Relaxed structures: Ta2MoGe2Si4

Hydrostatic pressure was applied to Ta2MoGe2Si4. The atoms and the lattice relaxed at each pressure.

Ta2MoGe2Si4 (C2), relaxed in PBEsol (VASP):
{"group": "C2", "cell": {"a": 4.753, "b": 8.319, "c": 6.593, "beta": 90.1}, "sites": [["Ge", "4c", 0.2447, 0.9202, 0.3323], ["Mo", "2a", 0, 0.5019, 0], ["Si", "2a", 0, 0.1609, 0], ["Si", "2a", 0, 0.8373, 0], ["Si", "4c", 0.2422, 0.0815, 0.6741], ["Ta", "4c", 0.2499, 0.7482, 0.6671]]}

Ta2MoGe2Si4 (C2), at 3 GPa, relaxed in r2SCAN (VASP):
{"group": "C2", "cell": {"a": 4.744, "b": 8.31, "c": 6.573, "beta": 90.12}, "sites": [["Ge", "4c", 0.2439, 0.9206, 0.3325], ["Mo", "2a", 0, 0.502, 0], ["Si", "2a", 0, 0.1601, 0], ["Si", "2a", 0, 0.8381, 0], ["Si", "4c", 0.241, 0.0811, 0.674], ["Ta", "4c", 0.2499, 0.7482, 0.6672]]}

Ta2MoGe2Si4 (C2), at 3 GPa, relaxed in PBEsol (VASP):
{"group": "C2", "cell": {"a": 4.728, "b": 8.27, "c": 6.567, "beta": 90.1}, "sites": [["Ge", "4c", 0.2447, 0.9202, 0.3323], ["Mo", "2a", 0, 0.5019, 0], ["Si", "2a", 0, 0.1609, 0], ["Si", "2a", 0, 0.8374, 0], ["Si", "4c", 0.242, 0.0815, 0.6741], ["Ta", "4c", 0.2498, 0.7482, 0.667]]}

Ta2MoGe2Si4 (C2), at 6 GPa, relaxed in r2SCAN (VASP):
{"group": "C2", "cell": {"a": 4.719, "b": 8.263, "c": 6.549, "beta": 90.11}, "sites": [["Ge", "4c", 0.2439, 0.9205, 0.3325], ["Mo", "2a", 0, 0.502, 0], ["Si", "2a", 0, 0.1602, 0], ["Si", "2a", 0, 0.8381, 0], ["Si", "4c", 0.2409, 0.0811, 0.6739], ["Ta", "4c", 0.2498, 0.7483, 0.6671]]}

Ta2MoGe2Si4 (C2), at 6 GPa, relaxed in PBEsol (VASP):
{"group": "C2", "cell": {"a": 4.703, "b": 8.224, "c": 6.543, "beta": 90.1}, "sites": [["Ge", "4c", 0.2447, 0.9201, 0.3323], ["Mo", "2a", 0, 0.5019, 0], ["Si", "2a", 0, 0.161, 0], ["Si", "2a", 0, 0.8374, 0], ["Si", "4c", 0.2419, 0.0814, 0.674], ["Ta", "4c", 0.2497, 0.7483, 0.667]]}

Ta2MoGe2Si4 (C2), at 9 GPa, relaxed in r2SCAN (VASP):
{"group": "C2", "cell": {"a": 4.696, "b": 8.219, "c": 6.527, "beta": 90.11}, "sites": [["Ge", "4c", 0.2439, 0.9205, 0.3325], ["Mo", "2a", 0, 0.502, 0], ["Si", "2a", 0, 0.1603, 0], ["Si", "2a", 0, 0.8382, 0], ["Si", "4c", 0.2409, 0.081, 0.6739], ["Ta", "4c", 0.2498, 0.7483, 0.6671]]}

Ta2MoGe2Si4 (C2), at 9 GPa, relaxed in PBEsol (VASP):
{"group": "C2", "cell": {"a": 4.681, "b": 8.182, "c": 6.52, "beta": 90.1}, "sites": [["Ge", "4c", 0.2447, 0.9201, 0.3323], ["Mo", "2a", 0, 0.5019, 0], ["Si", "2a", 0, 0.161, 0], ["Si", "2a", 0, 0.8375, 0], ["Si", "4c", 0.2418, 0.0814, 0.6739], ["Ta", "4c", 0.2497, 0.7483, 0.667]]}

Ta2MoGe2Si4 (C2), at 12 GPa, relaxed in r2SCAN (VASP):
{"group": "C2", "cell": {"a": 4.675, "b": 8.178, "c": 6.506, "beta": 90.11}, "sites": [["Ge", "4c", 0.244, 0.9205, 0.3324], ["Mo", "2a", 0, 0.5019, 0], ["Si", "2a", 0, 0.1604, 0], ["Si", "2a", 0, 0.8382, 0], ["Si", "4c", 0.2408, 0.081, 0.6738], ["Ta", "4c", 0.2497, 0.7483, 0.6671]]}

Ta2MoGe2Si4 (C2), at 12 GPa, relaxed in PBEsol (VASP):
{"group": "C2", "cell": {"a": 4.66, "b": 8.142, "c": 6.498, "beta": 90.1}, "sites": [["Ge", "4c", 0.2447, 0.9201, 0.3323], ["Mo", "2a", 0, 0.5019, 0], ["Si", "2a", 0, 0.1611, 0], ["Si", "2a", 0, 0.8375, 0], ["Si", "4c", 0.2418, 0.0813, 0.6739], ["Ta", "4c", 0.2497, 0.7483, 0.667]]}
